CsCoS2 (R3m)

CsCoS2 was modelled from CsIrS2 (R3m) by replacing Ir by Co.

Structure relaxed by r2SCAN in our DFT code. Also run on that structure: PBEsol+SOC (VASP). Relaxed separately: the hybrid HSE06 (our DFT code) and PBEsol (our DFT code).

Computing times, on virtual CPUs of a shared AMD EPYC server
Method | k-points | One run
r2SCAN (our DFT code) | 11×11×11 | 78 s on 1 CPU
PBEsol (our DFT code) | 11×11×11 | 40 s on 1 CPU
PBEsol+SOC (VASP) | 11×11×11 | not given
r2SCAN+rVV10 (our DFT code) | 11×11×11 | 52 s on 1 CPU
MVS (VASP) | 11×11×11 | not given
HSE06 (our DFT code) | 10×10×10 | 45 s on 8 CPUs
RPA@PBEsol (VASP) | n/a | not given
PBEsol+DMFT (w2dynamics) | 12×12×12 | not given
One run is the wall time to compute the 4-atom cell from scratch, at fixed geometry with those k-points, plus any analysis of its bands, orbitals and charges, which differs between methods. The RPA's time for a cell covers about twenty starts of its program, on the primitive cell and several k-meshes, which count as one run. DMFT's k-points and times are for primitive cells, which can have fewer atoms, and one run covers its bands and all the iterations of its loop.

The properties listed below are for a state with no moment on Co. The formation energy's elemental references include the S8 molecule.

Property | r2SCAN | HSE06 | PBEsol | PBEsol+SOC
Band gap (eV) | 1.26 | 2.06 | 0.75 | 0.69
Formation energy (eV/atom) | −0.714 | −0.666 | −0.663 | n/a
Volume per atom (Å³) | 20.79 | 20.67 | 19.79 | n/a
Bulk modulus (GPa) | 69 | 68 | 73 | n/a
Harmonic-mean electron mass (m_e) | n/a | n/a | 0.524 | n/a
Harmonic-mean hole mass (m_e) | 2.06 | n/a | 1.80 | 1.89
Shear modulus (GPa) | 42 | 44 | 42 | n/a
Debye temperature from elasticity (K) | 346 | 351 | 342 | n/a
Highest TO phonon at Γ (cm⁻¹) | n/a | 366 | 342 | n/a

In r2SCAN the gap is indirect; the valence edge is mainly Co d and S p; the conduction edge is mainly Co d and S p. The machine-learned potential MACE-MPA-0 disagrees on the formation energy, giving −0.473 eV/atom. Dynamical mean-field theory (PBEsol+DMFT in w2dynamics; U = 7.3 eV and J = 0.88 eV on Co d; a static U of 3 eV on S p) describes the paramagnet at 600 K. Such results depend on U and J, and a gap is typically 0.6 eV off. The paramagnet is an insulator, whose states are 70% Co d just below the gap and 47% just above. It has a gap of about 0.8 eV and no large unscreened d moment.

At 0 K, PBEsol finds no imaginary vibration at the zone centre. The RPA's numerical error is about 5 meV per atom in a crystal with a clear gap and 15 in one without, or at times three times that, so it doesn't resolve smaller differences. Its formation energies count from magnetic elements whose own energies can be 0.1 to 0.2 eV per atom off. In RPA@PBEsol (VASP), at the r2SCAN geometry and so with some strain energy, this crystal's formation energy from the elements is −0.735 eV/atom.

data_CsCoS2
_symmetry_space_group_name_H-M 'R3m'
_symmetry_Int_Tables_number 160
_cell_length_a 3.569
_cell_length_b 3.569
_cell_length_c 22.619
_cell_angle_alpha 90
_cell_angle_beta 90
_cell_angle_gamma 120
loop_
_atom_site_label
_atom_site_fract_x
_atom_site_fract_y
_atom_site_fract_z
S1 0 0 0.5517
S2 0 0 0.7876
Cs1 0 0 0.0015
Co1 0 0 0.1701